Relaxed structures: BeZn3Te4

In BeZn3Te4, every Te atom was replaced by S or Se. Each began in the structure of BeZn3Te4, and the atoms and the lattice relaxed within its symmetry.

BeZn3Te4 (P3m1), relaxed in r2SCAN:
{"group": "P3m1", "cell": {"a": 4.233, "c": 13.98}, "sites": [["Be", "1b", "1/3", "2/3", 0.5006], ["Te", "1b", "1/3", "2/3", 0.1896], ["Te", "1b", "1/3", "2/3", 0.6766], ["Te", "1c", "2/3", "1/3", 0.4469], ["Te", "1c", "2/3", "1/3", 0.9333], ["Zn", "1b", "1/3", "2/3", 0.0008], ["Zn", "1c", "2/3", "1/3", 0.2576], ["Zn", "1c", "2/3", "1/3", 0.7447]]}

BeZn3S4 (P3m1), relaxed in r2SCAN:
{"group": "P3m1", "cell": {"a": 3.715, "c": 12.26}, "sites": [["Be", "1b", "1/3", "2/3", 0.5017], ["S", "1b", "1/3", "2/3", 0.1902], ["S", "1b", "1/3", "2/3", 0.6733], ["S", "1c", "2/3", "1/3", 0.4498], ["S", "1c", "2/3", "1/3", 0.9317], ["Zn", "1b", "1/3", "2/3", 0.0009], ["Zn", "1c", "2/3", "1/3", 0.2598], ["Zn", "1c", "2/3", "1/3", 0.7426]]}

BeZn3Se4 (P3m1), relaxed in r2SCAN:
{"group": "P3m1", "cell": {"a": 3.911, "c": 12.913}, "sites": [["Be", "1b", "1/3", "2/3", 0.5012], ["Se", "1b", "1/3", "2/3", 0.19], ["Se", "1b", "1/3", "2/3", 0.6744], ["Se", "1c", "2/3", "1/3", 0.4489], ["Se", "1c", "2/3", "1/3", 0.9323], ["Zn", "1b", "1/3", "2/3", 0.0009], ["Zn", "1c", "2/3", "1/3", 0.2591], ["Zn", "1c", "2/3", "1/3", 0.7433]]}
